Relaxed structures: NiSe

A uniaxial stress strained NiSe along [001]. Positive strain is tensile. The atoms and the rest of the lattice relaxed, so that the only stress is the imposed one.

NiSe (P42/mmc), -3% uniaxial strain along [001], relaxed in r2SCAN (our DFT code):
{"group": "P4_2/mmc", "cell": {"a": 3.542, "c": 5.887}, "sites": [["Ni", "2c", 0, 0.5, 0], ["Se", "2e", 0, 0, 0.25]]}

NiSe (P42/mmc), -3% uniaxial strain along [001], relaxed in PBEsol (Quantum ESPRESSO):
{"group": "P4_2/mmc", "cell": {"a": 3.54, "c": 5.798}, "sites": [["Ni", "2c", 0, 0.5, 0], ["Se", "2e", 0, 0, 0.25]]}

NiSe (P42/mmc), -1.5% uniaxial strain along [001], relaxed in r2SCAN (our DFT code):
{"group": "P4_2/mmc", "cell": {"a": 3.517, "c": 5.978}, "sites": [["Ni", "2c", 0, 0.5, 0], ["Se", "2e", 0, 0, 0.25]]}

NiSe (P42/mmc), -1.5% uniaxial strain along [001], relaxed in PBEsol (Quantum ESPRESSO):
{"group": "P4_2/mmc", "cell": {"a": 3.51, "c": 5.888}, "sites": [["Ni", "2c", 0, 0.5, 0], ["Se", "2e", 0, 0, 0.25]]}

NiSe (P42/mmc), +1.5% uniaxial strain along [001], relaxed in r2SCAN (our DFT code):
{"group": "P4_2/mmc", "cell": {"a": 3.468, "c": 6.16}, "sites": [["Ni", "2c", 0, 0.5, 0], ["Se", "2e", 0, 0, 0.25]]}

NiSe (P42/mmc), +1.5% uniaxial strain along [001], relaxed in PBEsol (Quantum ESPRESSO):
{"group": "P4_2/mmc", "cell": {"a": 3.454, "c": 6.067}, "sites": [["Ni", "2c", 0, 0.5, 0], ["Se", "2e", 0, 0, 0.25]]}

NiSe (P42/mmc), +3% uniaxial strain along [001], relaxed in r2SCAN (our DFT code):
{"group": "P4_2/mmc", "cell": {"a": 3.446, "c": 6.251}, "sites": [["Ni", "2c", 0, 0.5, 0], ["Se", "2e", 0, 0, 0.25]]}

NiSe (P42/mmc), +3% uniaxial strain along [001], relaxed in PBEsol (Quantum ESPRESSO):
{"group": "P4_2/mmc", "cell": {"a": 3.422, "c": 6.157}, "sites": [["Ni", "2c", 0, 0.5, 0], ["Se", "2e", 0, 0, 0.25]]}

NiSe (P42/mmc), +3% uniaxial strain along [001], other dimensions held, relaxed in r2SCAN (our DFT code):
{"group": "P4_2/mmc", "cell": {"a": 3.494, "c": 6.251}, "sites": [["Ni", "2c", 0, 0.5, 0], ["Se", "2e", 0, 0, 0.25]]}

NiSe (P42/mmc), +3% uniaxial strain along [001], other dimensions held, relaxed in PBEsol (Quantum ESPRESSO):
{"group": "P4_2/mmc", "cell": {"a": 3.482, "c": 6.157}, "sites": [["Ni", "2c", 0, 0.5, 0], ["Se", "2e", 0, 0, 0.25]]}
